Relaxed structures: Nb2AlC

Hydrostatic pressure was applied to Nb2AlC. The atoms and the lattice relaxed at each pressure.

Nb2AlC (P63/mmc), at 3 GPa, relaxed in PBE:
{"group": "P6_3/mmc", "cell": {"a": 3.1, "c": 13.867}, "sites": [["Al", "2d", "1/3", "2/3", 0.75], ["C", "2a", 0, 0, 0], ["Nb", "4f", "1/3", "2/3", 0.0897]]}

Nb2AlC (P63/mmc), at 6 GPa, relaxed in PBE:
{"group": "P6_3/mmc", "cell": {"a": 3.083, "c": 13.799}, "sites": [["Al", "2d", "1/3", "2/3", 0.75], ["C", "2a", 0, 0, 0], ["Nb", "4f", "1/3", "2/3", 0.0902]]}

Nb2AlC (P63/mmc), at 12 GPa, relaxed in PBE:
{"group": "P6_3/mmc", "cell": {"a": 3.054, "c": 13.675}, "sites": [["Al", "2d", "1/3", "2/3", 0.75], ["C", "2a", 0, 0, 0], ["Nb", "4f", "1/3", "2/3", 0.091]]}
